Relaxed structures: CaCr2B6

In CaCr2B6, a fraction x of the Cr atoms was replaced by V. Every composition used one cell of 9 atoms with 2 of these sites, and the atoms and the lattice relaxed.

CaCr2B6 (Immm), relaxed in OFR2 (VASP):
{"group": "Immm", "cell": {"a": 3.034, "b": 6.546, "c": 8.284}, "sites": [["B", "4h", 0, 0.1375, 0.5], ["B", "8l", 0, 0.2368, 0.303], ["Ca", "2a", 0, 0, 0], ["Cr", "4j", 0, 0.5, 0.1567]]}

CaCr2B6 (Immm), relaxed in r2SCAN+rVV10 (our DFT code):
{"group": "Immm", "cell": {"a": 3.025, "b": 6.544, "c": 8.263}, "sites": [["B", "4h", 0, 0.1369, 0.5], ["B", "8l", 0, 0.2361, 0.3027], ["Ca", "2a", 0, 0, 0], ["Cr", "4j", 0, 0.5, 0.1571]]}

CaCr2B6 (Immm), relaxed in HSE06 (our DFT code):
{"group": "Immm", "cell": {"a": 3.001, "b": 6.533, "c": 8.26}, "sites": [["B", "4h", 0, 0.1346, 0.5], ["B", "8l", 0, 0.2346, 0.3022], ["Ca", "2a", 0, 0, 0], ["Cr", "4j", 0, 0.5, 0.1583]]}

CaVCrB6 (Imm2), relaxed in PBEsol (our DFT code):
{"group": "Imm2", "cell": {"a": 3.036, "b": 6.653, "c": 8.253}, "sites": [["B", "4d", 0, 0.1356, 0.5016], ["B", "4d", 0, 0.2311, 0.6985], ["B", "4d", 0, 0.2374, 0.3012], ["Ca", "2a", 0, 0, 0.9981], ["Cr", "2b", 0, 0.5, 0.157], ["V", "2b", 0, 0.5, 0.8421]]}

CaVCrB6 (Imm2), relaxed in OFR2 (VASP):
{"group": "Imm2", "cell": {"a": 3.056, "b": 6.673, "c": 8.289}, "sites": [["B", "4d", 0, 0.1364, 0.5018], ["B", "4d", 0, 0.2323, 0.6981], ["B", "4d", 0, 0.2378, 0.3015], ["Ca", "2a", 0, 0, 0.9979], ["Cr", "2b", 0, 0.5, 0.1567], ["V", "2b", 0, 0.5, 0.8428]]}

CaVCrB6 (Imm2), relaxed in r2SCAN+rVV10 (our DFT code):
{"group": "Imm2", "cell": {"a": 3.049, "b": 6.674, "c": 8.27}, "sites": [["B", "4d", 0, 0.1358, 0.5018], ["B", "4d", 0, 0.2314, 0.6984], ["B", "4d", 0, 0.2374, 0.3011], ["Ca", "2a", 0, 0, 0.998], ["Cr", "2b", 0, 0.5, 0.1569], ["V", "2b", 0, 0.5, 0.8425]]}

CaVCrB6 (Imm2), relaxed in HSE06 (our DFT code):
{"group": "Imm2", "cell": {"a": 3.034, "b": 6.648, "c": 8.263}, "sites": [["B", "4d", 0, 0.1346, 0.5021], ["B", "4d", 0, 0.2299, 0.699], ["B", "4d", 0, 0.2366, 0.3007], ["Ca", "2a", 0, 0, 0.997], ["Cr", "2b", 0, 0.5, 0.1571], ["V", "2b", 0, 0.5, 0.8425]]}

CaV2B6 (Immm), relaxed in PBEsol (our DFT code):
{"group": "Immm", "cell": {"a": 3.069, "b": 6.767, "c": 8.248}, "sites": [["B", "4h", 0, 0.1339, 0.5], ["B", "8l", 0, 0.2328, 0.3006], ["Ca", "2a", 0, 0, 0], ["V", "4j", 0, 0.5, 0.1575]]}

CaV2B6 (Immm), relaxed in OFR2 (VASP):
{"group": "Immm", "cell": {"a": 3.089, "b": 6.776, "c": 8.293}, "sites": [["B", "4h", 0, 0.1352, 0.5], ["B", "8l", 0, 0.2339, 0.3012], ["Ca", "2a", 0, 0, 0], ["V", "4j", 0, 0.5, 0.1568]]}

CaV2B6 (Immm), relaxed in r2SCAN+rVV10 (our DFT code):
{"group": "Immm", "cell": {"a": 3.083, "b": 6.781, "c": 8.273}, "sites": [["B", "4h", 0, 0.1347, 0.5], ["B", "8l", 0, 0.2332, 0.3009], ["Ca", "2a", 0, 0, 0], ["V", "4j", 0, 0.5, 0.1571]]}

CaV2B6 (Immm), relaxed in HSE06 (our DFT code):
{"group": "Immm", "cell": {"a": 3.071, "b": 6.754, "c": 8.267}, "sites": [["B", "4h", 0, 0.1342, 0.5], ["B", "8l", 0, 0.2324, 0.3005], ["Ca", "2a", 0, 0, 0], ["V", "4j", 0, 0.5, 0.1568]]}
